Trigonal BaSWO6 from first principles

BaSWO6 was built from BaTeWO6 (P3) by replacing Te by S.

How was it computed?
Structure relaxed by PBEsol in our DFT code. Also run on that structure: the hybrid HSE06 (our DFT code). Relaxed separately: the machine-learned potential PET-OMAD-S+D3(BJ).

Computing times, on virtual CPUs of a shared AMD EPYC server
Method | k-points | One run
PBEsol (our DFT code) | 6×6×5 | 30 s on 1 CPU
r2SCAN (our DFT code) | 6×6×5 | 32 s on 1 CPU
MS0 (VASP) | 6×6×5 | not given
HSE06 (our DFT code) | 3×3×3 | 46 s on 1 CPU
RS-DDH (our DFT code) | 3×3×3 | 40 s on 1 CPU
HSE06+BSE (VASP) | 6×6×5 | not given
PET-OMAD-S+D3(BJ) | n/a | under 1 s on 1 CPU
One run is the wall time to compute the 9-atom cell from scratch, at fixed geometry with those k-points, plus any analysis of its bands, orbitals and charges, which differs between methods. One run of RS-DDH (our DFT code) leaves out the run for its permittivity. The time of a method with +BSE in its name includes its semilocal bands and screening, but not the run whose gap it borrows.

Spin-orbit coupling is left out of the properties listed below, though the crystal holds W. The formation energy's elemental references include the S8 molecule.

Where are the atoms?
The crystal is trigonal (P3). Its primitive cell in POSCAR format:
BaSWO6
1.0
5.3923 0 0
-2.6962 4.6699 0
0 0 5.5126
O S Ba W
6 1 1 1
Direct
0.9701 0.5065 0.2392
0.4935 0.4636 0.2392
0.5364 0.0299 0.2392
0.1021 0.3399 0.6614
0.6601 0.7622 0.6614
0.2378 0.8979 0.6614
0.6667 0.3333 0.3647
0 0 0.0223
0.3333 0.6667 0.521

What does the calculation predict?
Property | Method and value
Band gap (eV) | PBEsol gives 3.16, HSE06 gives 4.60
Formation energy (eV/atom) | PBEsol gives −2.128
Volume per atom (Å³) | PBEsol gives 15.42, PET-OMAD-S+D3(BJ) gives 14.91
Mean static permittivity | PBEsol gives 14.4
Bulk modulus (GPa) | PBEsol gives 47, PET-OMAD-S+D3(BJ) gives 50
Harmonic-mean electron mass (m_e) | PBEsol gives 1.447

In PBEsol the gap is indirect; the valence edge is mainly O p; the conduction edge is mainly W d and O p. The hybrid RS-DDH in our DFT code disagrees on the band gap, giving 5.77 eV. Excitons were added by the Bethe-Salpeter equation (HSE06+BSE, in VASP), on PBEsol bands moved rigidly to the gap of HSE06. In tests, such excitons' binding energies lay up to 35% above those of published calculations. The ions are held still. In a polar crystal their screening weakens the real binding, at times severalfold if it is well under 1 eV. The equation's k-mesh and limited bands can put its refractive index 5% off, or 10% near the absorption edge. HSE06's gap is often 1 to 3 eV too narrow in a wide-gap crystal, and about 1 eV in a thin film, which puts the excitons too low by as much, and an index up to 15% too high. In HSE06+BSE, the lowest direct exciton's binding energy is 1.80 eV, the lowest bright exciton's energy is 3.45 eV and the mean refractive index at 589 nm is 1.99. The binding energy counts from the smallest direct gap, and that exciton is dark or weak.

What is known of its stability?
At 0 K, PBEsol finds no imaginary vibration at the zone centre, though r2SCAN in our DFT code finds it unstable against strain.